TaNb2P3 (Amm2)

This crystal was built from TaNb2N3 (Amm2; itself made from NbN by substitution) by replacing N by P.

We optimised the atoms and lattice with plane-wave PBE, keeping the symmetry. For comparison we relaxed it with the machine-learned potential PET-OMat-S.

Computing times, on virtual CPUs of a shared Intel Xeon (Granite Rapids) server
Method | k-points | One run
PBE | 11×10×10 | 3 min on 1 CPU
r2SCAN | 11×10×10 | 2.8 min on 1 CPU
PET-OMat-S | n/a | under 1 s on 1 CPU
One run is the wall time to compute the 6-atom cell from scratch, at fixed geometry with those k-points, plus any analysis of its bands, orbitals and charges, which differs between methods.

The density of states is a broadened average over interpolated bands, and can be 20% or more from the value at the Fermi level itself. The formation energy's elemental references include orthorhombic P.

Property | PBE | PET-OMat-S
Formation energy (eV/atom) | −1.006 | −0.969
Volume per atom (Å³) | 16.00 | 16.12
Bulk modulus (GPa) | n/a | 191
Density of states at E_F (states/eV per atom) | 0.21 | n/a

It has no band gap in PBE, and the states at the Fermi level are mainly Nb d and Ta d.

At 0 K, PET-OMat-S finds no imaginary vibration in a supercell of 24 atoms.

The crystal is orthorhombic (Amm2). Its primitive cell in JSON:
{"lattice_angstrom": [[-3.3388, 0.0, 0.0], [0.0, 3.3256, 0.0], [0.0, -1.6628, -8.6474]], "species": ["P", "P", "P", "Nb", "Nb", "Ta"], "fractional": [[0.0, 0.4444, 0.8888], [0.0, 0.1112, 0.2223], [0.0, 0.7778, 0.5556], [0.5, 0.5556, 0.1112], [0.5, 0.2223, 0.4447], [0.5, 0.8887, 0.7774]]}